Relaxed structures: CsRb2BiF6

Biaxial strain was applied to CsRb2BiF6 in the (0001) plane. Positive strain is tensile. Indices refer to the conventional cell of the ordered crystal (R3). The atoms and the rest of the lattice relaxed, so that the only stress is the imposed one.

CsRb2BiF6 (R3), relaxed in r2SCAN (our DFT code):
{"group": "R3", "cell": {"a": 6.947, "c": 16.747}, "sites": [["Bi", "3a", 0, 0, 0.4932], ["Cs", "3a", 0, 0, 0.0033], ["F", "9b", 0.004, 0.3805, 0.2138], ["F", "9b", 0.0995, 0.6741, 0.0727], ["Rb", "3a", 0, 0, 0.2648], ["Rb", "3a", 0, 0, 0.7734]]}

CsRb2BiF6 (R3), relaxed in GAM (VASP):
{"group": "R3", "cell": {"a": 6.974, "c": 17.48}, "sites": [["Bi", "3a", 0, 0, 0.4888], ["Cs", "3a", 0, 0, 0], ["F", "9b", 0.016, 0.3892, 0.216], ["F", "9b", 0.0903, 0.6736, 0.0712], ["Rb", "3a", 0, 0, 0.2672], ["Rb", "3a", 0, 0, 0.7767]]}

CsRb2BiF6 (R3), relaxed in r2SCAN+SOC (our DFT code):
{"group": "R3", "cell": {"a": 6.957, "c": 16.628}, "sites": [["Bi", "3a", 0, 0, 0.4943], ["Cs", "3a", 0, 0, 0.004], ["F", "9b", 0.001, 0.3779, 0.2133], ["F", "9b", 0.1017, 0.6749, 0.0732], ["Rb", "3a", 0, 0, 0.264], ["Rb", "3a", 0, 0, 0.7724]]}

CsRb2BiF6 (R3), relaxed in HSEsol (our DFT code):
{"group": "R3", "cell": {"a": 6.859, "c": 16.94}, "sites": [["Bi", "3a", 0, 0, 0.4913], ["Cs", "3a", 0, 0, 0.0007], ["F", "9b", 0.0062, 0.3811, 0.2136], ["F", "9b", 0.0982, 0.675, 0.0726], ["Rb", "3a", 0, 0, 0.267], ["Rb", "3a", 0, 0, 0.7765]]}

CsRb2BiF6 (R3), -1% biaxial strain in the (0001) plane, relaxed in r2SCAN (our DFT code):
{"group": "R3", "cell": {"a": 6.878, "c": 17.053}, "sites": [["Bi", "3a", 0, 0, 0.4921], ["Cs", "3a", 0, 0, 0.0017], ["F", "9b", 0.0039, 0.3803, 0.2136], ["F", "9b", 0.0977, 0.6746, 0.0727], ["Rb", "3a", 0, 0, 0.2668], ["Rb", "3a", 0, 0, 0.7747]]}

CsRb2BiF6 (R3), -1% biaxial strain in the (0001) plane, relaxed in PBEsol (our DFT code):
{"group": "R3", "cell": {"a": 6.795, "c": 17.469}, "sites": [["Bi", "3a", 0, 0, 0.4888], ["Cs", "3a", 0, 0, 0.9984], ["F", "9b", 0.0107, 0.3859, 0.2149], ["F", "9b", 0.0915, 0.6755, 0.0712], ["Rb", "3a", 0, 0, 0.2699], ["Rb", "3a", 0, 0, 0.7788]]}

CsRb2BiF6 (R3), -1% biaxial strain in the (0001) plane, relaxed in r2SCAN+SOC (our DFT code):
{"group": "R3", "cell": {"a": 6.887, "c": 16.941}, "sites": [["Bi", "3a", 0, 0, 0.4931], ["Cs", "3a", 0, 0, 0.0023], ["F", "9b", 0.0007, 0.3777, 0.2132], ["F", "9b", 0.0999, 0.6755, 0.0732], ["Rb", "3a", 0, 0, 0.266], ["Rb", "3a", 0, 0, 0.7736]]}

CsRb2BiF6 (R3), -1% biaxial strain in the (0001) plane, relaxed in HSEsol (our DFT code):
{"group": "R3", "cell": {"a": 6.79, "c": 17.216}, "sites": [["Bi", "3a", 0, 0, 0.4904], ["Cs", "3a", 0, 0, 0.9994], ["F", "9b", 0.0061, 0.3808, 0.2135], ["F", "9b", 0.0965, 0.6756, 0.0726], ["Rb", "3a", 0, 0, 0.2688], ["Rb", "3a", 0, 0, 0.7775]]}

CsRb2BiF6 (R3), -1% biaxial strain in the (0001) plane, relaxed in HSE06 (our DFT code):
{"group": "R3", "cell": {"a": 6.876, "c": 17.627}, "sites": [["Bi", "3a", 0, 0, 0.4888], ["Cs", "3a", 0, 0, 0.999], ["F", "9b", 0.012, 0.3854, 0.2137], ["F", "9b", 0.0954, 0.6757, 0.0727], ["Rb", "3a", 0, 0, 0.2688], ["Rb", "3a", 0, 0, 0.7784]]}

CsRb2BiF6 (R3), -0.5% biaxial strain in the (0001) plane, relaxed in r2SCAN (our DFT code):
{"group": "R3", "cell": {"a": 6.913, "c": 16.898}, "sites": [["Bi", "3a", 0, 0, 0.4926], ["Cs", "3a", 0, 0, 0.0026], ["F", "9b", 0.004, 0.3804, 0.2137], ["F", "9b", 0.0985, 0.6742, 0.0727], ["Rb", "3a", 0, 0, 0.2658], ["Rb", "3a", 0, 0, 0.774]]}

CsRb2BiF6 (R3), -0.5% biaxial strain in the (0001) plane, relaxed in PBEsol (our DFT code):
{"group": "R3", "cell": {"a": 6.829, "c": 17.331}, "sites": [["Bi", "3a", 0, 0, 0.4893], ["Cs", "3a", 0, 0, 0.9991], ["F", "9b", 0.0108, 0.3861, 0.215], ["F", "9b", 0.0922, 0.6751, 0.0712], ["Rb", "3a", 0, 0, 0.2691], ["Rb", "3a", 0, 0, 0.7782]]}

CsRb2BiF6 (R3), -0.5% biaxial strain in the (0001) plane, relaxed in r2SCAN+SOC (our DFT code):
{"group": "R3", "cell": {"a": 6.922, "c": 16.787}, "sites": [["Bi", "3a", 0, 0, 0.4937], ["Cs", "3a", 0, 0, 0.0031], ["F", "9b", 0.0008, 0.3778, 0.2133], ["F", "9b", 0.1007, 0.6752, 0.0732], ["Rb", "3a", 0, 0, 0.2649], ["Rb", "3a", 0, 0, 0.773]]}

CsRb2BiF6 (R3), -0.5% biaxial strain in the (0001) plane, relaxed in HSEsol (our DFT code):
{"group": "R3", "cell": {"a": 6.825, "c": 17.076}, "sites": [["Bi", "3a", 0, 0, 0.5091], ["Cs", "3a", 0, 0, 0.9999], ["F", "9b", 0.0086, 0.764, 0.5941], ["F", "9b", 0.0476, 0.3394, 0.1198], ["Rb", "3a", 0, 0, 0.2231], ["Rb", "3a", 0, 0, 0.7321]]}

CsRb2BiF6 (R3), -0.5% biaxial strain in the (0001) plane, relaxed in HSE06 (our DFT code):
{"group": "R3", "cell": {"a": 6.911, "c": 17.496}, "sites": [["Bi", "3a", 0, 0, 0.4892], ["Cs", "3a", 0, 0, 0.9996], ["F", "9b", 0.012, 0.3855, 0.2138], ["F", "9b", 0.0963, 0.6753, 0.0727], ["Rb", "3a", 0, 0, 0.268], ["Rb", "3a", 0, 0, 0.7779]]}

CsRb2BiF6 (R3), +0.5% biaxial strain in the (0001) plane, relaxed in r2SCAN (our DFT code):
{"group": "R3", "cell": {"a": 6.982, "c": 16.607}, "sites": [["Bi", "3a", 0, 0, 0.4937], ["Cs", "3a", 0, 0, 0.004], ["F", "9b", 0.0044, 0.3807, 0.214], ["F", "9b", 0.1003, 0.674, 0.0727], ["Rb", "3a", 0, 0, 0.2638], ["Rb", "3a", 0, 0, 0.7728]]}

CsRb2BiF6 (R3), +0.5% biaxial strain in the (0001) plane, relaxed in PBEsol (our DFT code):
{"group": "R3", "cell": {"a": 6.898, "c": 17.066}, "sites": [["Bi", "3a", 0, 0, 0.5099], ["Cs", "3a", 0, 0, 0.9997], ["F", "9b", 0.008, 0.7604, 0.5955], ["F", "9b", 0.0532, 0.3443, 0.1181], ["Rb", "3a", 0, 0, 0.2229], ["Rb", "3a", 0, 0, 0.7325]]}

CsRb2BiF6 (R3), +0.5% biaxial strain in the (0001) plane, relaxed in r2SCAN+SOC (our DFT code):
{"group": "R3", "cell": {"a": 6.991, "c": 16.499}, "sites": [["Bi", "3a", 0, 0, 0.4947], ["Cs", "3a", 0, 0, 0.0045], ["F", "9b", 0.0014, 0.3782, 0.2135], ["F", "9b", 0.1025, 0.6749, 0.0732], ["Rb", "3a", 0, 0, 0.2631], ["Rb", "3a", 0, 0, 0.7719]]}

CsRb2BiF6 (R3), +0.5% biaxial strain in the (0001) plane, relaxed in HSEsol (our DFT code):
{"group": "R3", "cell": {"a": 6.893, "c": 16.81}, "sites": [["Bi", "3a", 0, 0, 0.4918], ["Cs", "3a", 0, 0, 0.0014], ["F", "9b", 0.0063, 0.3811, 0.2136], ["F", "9b", 0.0992, 0.675, 0.0726], ["Rb", "3a", 0, 0, 0.2662], ["Rb", "3a", 0, 0, 0.7761]]}

CsRb2BiF6 (R3), +0.5% biaxial strain in the (0001) plane, relaxed in HSE06 (our DFT code):
{"group": "R3", "cell": {"a": 6.98, "c": 17.25}, "sites": [["Bi", "3a", 0, 0, 0.4899], ["Cs", "3a", 0, 0, 0.0008], ["F", "9b", 0.0124, 0.3859, 0.214], ["F", "9b", 0.098, 0.675, 0.0727], ["Rb", "3a", 0, 0, 0.2665], ["Rb", "3a", 0, 0, 0.777]]}

CsRb2BiF6 (R3), +1% biaxial strain in the (0001) plane, relaxed in r2SCAN (our DFT code):
{"group": "R3", "cell": {"a": 7.017, "c": 16.477}, "sites": [["Bi", "3a", 0, 0, 0.4941], ["Cs", "3a", 0, 0, 0.0046], ["F", "9b", 0.0047, 0.381, 0.2141], ["F", "9b", 0.1012, 0.674, 0.0726], ["Rb", "3a", 0, 0, 0.263], ["Rb", "3a", 0, 0, 0.7724]]}

CsRb2BiF6 (R3), +1% biaxial strain in the (0001) plane, relaxed in PBEsol (our DFT code):
{"group": "R3", "cell": {"a": 6.932, "c": 16.938}, "sites": [["Bi", "3a", 0, 0, 0.4905], ["Cs", "3a", 0, 0, 0.001], ["F", "9b", 0.0112, 0.3868, 0.2153], ["F", "9b", 0.0946, 0.6745, 0.0712], ["Rb", "3a", 0, 0, 0.2667], ["Rb", "3a", 0, 0, 0.7765]]}

CsRb2BiF6 (R3), +1% biaxial strain in the (0001) plane, relaxed in GAM (VASP):
{"group": "R3", "cell": {"a": 7.043, "c": 17.213}, "sites": [["Bi", "3a", 0, 0, 0.4895], ["Cs", "3a", 0, 0, 0.0012], ["F", "9b", 0.0166, 0.3899, 0.2165], ["F", "9b", 0.0917, 0.6732, 0.0712], ["Rb", "3a", 0, 0, 0.2655], ["Rb", "3a", 0, 0, 0.7752]]}

CsRb2BiF6 (R3), +1% biaxial strain in the (0001) plane, relaxed in r2SCAN+SOC (our DFT code):
{"group": "R3", "cell": {"a": 7.026, "c": 16.376}, "sites": [["Bi", "3a", 0, 0, 0.4951], ["Cs", "3a", 0, 0, 0.0051], ["F", "9b", 0.0019, 0.3785, 0.2136], ["F", "9b", 0.1033, 0.675, 0.0732], ["Rb", "3a", 0, 0, 0.2622], ["Rb", "3a", 0, 0, 0.7715]]}

CsRb2BiF6 (R3), +1% biaxial strain in the (0001) plane, relaxed in HSEsol (our DFT code):
{"group": "R3", "cell": {"a": 6.928, "c": 16.688}, "sites": [["Bi", "3a", 0, 0, 0.4922], ["Cs", "3a", 0, 0, 0.002], ["F", "9b", 0.0065, 0.3814, 0.2137], ["F", "9b", 0.1001, 0.6749, 0.0726], ["Rb", "3a", 0, 0, 0.2654], ["Rb", "3a", 0, 0, 0.7757]]}

CsRb2BiF6 (R3), +1% biaxial strain in the (0001) plane, relaxed in HSE06 (our DFT code):
{"group": "R3", "cell": {"a": 7.015, "c": 17.131}, "sites": [["Bi", "3a", 0, 0, 0.4903], ["Cs", "3a", 0, 0, 0.0013], ["F", "9b", 0.0125, 0.3862, 0.2141], ["F", "9b", 0.099, 0.6749, 0.0727], ["Rb", "3a", 0, 0, 0.2658], ["Rb", "3a", 0, 0, 0.7766]]}

CsRb2BiF6 (R3), +1% biaxial strain in the (0001) plane, other dimensions held, relaxed in r2SCAN (our DFT code):
{"group": "R3", "cell": {"a": 7.017, "c": 16.742}, "sites": [["Bi", "3a", 0, 0, 0.4929], ["Cs", "3a", 0, 0, 0.0033], ["F", "9b", 0.0066, 0.3821, 0.2138], ["F", "9b", 0.1006, 0.6741, 0.0727], ["Rb", "3a", 0, 0, 0.2644], ["Rb", "3a", 0, 0, 0.7742]]}

CsRb2BiF6 (R3), +1% biaxial strain in the (0001) plane, other dimensions held, relaxed in PBEsol (our DFT code):
{"group": "R3", "cell": {"a": 6.932, "c": 17.196}, "sites": [["Bi", "3a", 0, 0, 0.4895], ["Cs", "3a", 0, 0, 0.9999], ["F", "9b", 0.013, 0.3879, 0.2149], ["F", "9b", 0.0942, 0.6749, 0.0713], ["Rb", "3a", 0, 0, 0.268], ["Rb", "3a", 0, 0, 0.7781]]}

CsRb2BiF6 (R3), +1% biaxial strain in the (0001) plane, other dimensions held, relaxed in r2SCAN+SOC (our DFT code):
{"group": "R3", "cell": {"a": 7.026, "c": 16.647}, "sites": [["Bi", "3a", 0, 0, 0.4938], ["Cs", "3a", 0, 0, 0.0038], ["F", "9b", 0.0037, 0.3796, 0.2133], ["F", "9b", 0.1027, 0.675, 0.0732], ["Rb", "3a", 0, 0, 0.2637], ["Rb", "3a", 0, 0, 0.7734]]}

CsRb2BiF6 (R3), +1% biaxial strain in the (0001) plane, other dimensions held, relaxed in HSEsol (our DFT code):
{"group": "R3", "cell": {"a": 6.928, "c": 16.947}, "sites": [["Bi", "3a", 0, 0, 0.491], ["Cs", "3a", 0, 0, 0.0009], ["F", "9b", 0.0084, 0.3825, 0.2134], ["F", "9b", 0.0995, 0.6751, 0.0727], ["Rb", "3a", 0, 0, 0.2667], ["Rb", "3a", 0, 0, 0.7774]]}

CsRb2BiF6 (R3), +1% biaxial strain in the (0001) plane, other dimensions held, relaxed in HSE06 (our DFT code):
{"group": "R3", "cell": {"a": 7.015, "c": 17.371}, "sites": [["Bi", "3a", 0, 0, 0.5107], ["Cs", "3a", 0, 0, 0.9994], ["F", "9b", 0.0084, 0.7652, 0.5938], ["F", "9b", 0.0538, 0.3475, 0.1197], ["Rb", "3a", 0, 0, 0.222], ["Rb", "3a", 0, 0, 0.7331]]}
